Relaxed structures: Ge7C

In Ge7C, one Ge atom in 28 (site 5 of 7) was replaced by Si, P or In. All runs used one cell of 32 atoms, in which the atoms and the lattice relaxed.

Si substituting for Ge (site 5 of 7) in Ge7C (P3m1), 1 in 28, relaxed in PBEsol (GPAW):
{"group": "P3m1", "cell": {"a": 7.633, "c": 12.693}, "sites": [["C", "1c", "2/3", "1/3", 0.2881], ["C", "3d", 0.1677, 0.3354, 0.2847], ["Ge", "1a", 0, 0, 0.0469], ["Ge", "1a", 0, 0, 0.2418], ["Ge", "1a", 0, 0, 0.5173], ["Ge", "1a", 0, 0, 0.7092], ["Ge", "1c", "2/3", "1/3", 0.7837], ["Ge", "1c", "2/3", "1/3", 0.9761], ["Ge", "3d", 0.0002, 0.5001, 0.0479], ["Ge", "3d", 0.0023, 0.5012, 0.2426], ["Ge", "3d", 0.1669, 0.3337, 0.9748], ["Ge", "3d", 0.1671, 0.3341, 0.7817], ["Ge", "3d", 0.1673, 0.3346, 0.4433], ["Ge", "3d", 0.5008, 0.0016, 0.7084], ["Ge", "3d", 0.5038, 0.0076, 0.5162], ["Si", "1c", "2/3", "1/3", 0.4386]]}

P substituting for Ge (site 5 of 7) in Ge7C (P3m1), 1 in 28, relaxed in PBEsol (GPAW):
{"group": "P3m1", "cell": {"a": 7.652, "c": 12.637}, "sites": [["C", "1c", "2/3", "1/3", 0.2947], ["C", "3d", 0.1698, 0.3395, 0.2826], ["Ge", "1a", 0, 0, 0.0447], ["Ge", "1a", 0, 0, 0.2402], ["Ge", "1a", 0, 0, 0.517], ["Ge", "1a", 0, 0, 0.71], ["Ge", "1c", "2/3", "1/3", 0.7845], ["Ge", "1c", "2/3", "1/3", 0.9775], ["Ge", "3d", 0.0069, 0.5035, 0.245], ["Ge", "3d", 0.1653, 0.3305, 0.4409], ["Ge", "3d", 0.1674, 0.3348, 0.7807], ["Ge", "3d", 0.1676, 0.3352, 0.9752], ["Ge", "3d", 0.5002, 0.0003, 0.0493], ["Ge", "3d", 0.5017, 0.0034, 0.7086], ["Ge", "3d", 0.5021, 0.0042, 0.5144], ["P", "1c", "2/3", "1/3", 0.4414]]}

In substituting for Ge (site 5 of 7) in Ge7C (P3m1), 1 in 28, relaxed in PBEsol (GPAW):
{"group": "P3m1", "cell": {"a": 7.659, "c": 12.838}, "sites": [["C", "1c", "2/3", "1/3", 0.2696], ["C", "3d", 0.1652, 0.3303, 0.2842], ["Ge", "1a", 0, 0, 0.0502], ["Ge", "1a", 0, 0, 0.243], ["Ge", "1a", 0, 0, 0.5173], ["Ge", "1a", 0, 0, 0.7082], ["Ge", "1c", "2/3", "1/3", 0.7812], ["Ge", "1c", "2/3", "1/3", 0.974], ["Ge", "3d", 0.0013, 0.5007, 0.0448], ["Ge", "3d", 0.0051, 0.5026, 0.7132], ["Ge", "3d", 0.0145, 0.5072, 0.5247], ["Ge", "3d", 0.1646, 0.3292, 0.785], ["Ge", "3d", 0.1653, 0.3305, 0.9756], ["Ge", "3d", 0.1666, 0.3332, 0.441], ["Ge", "3d", 0.502, 0.004, 0.2376], ["In", "1c", "2/3", "1/3", 0.4385]]}
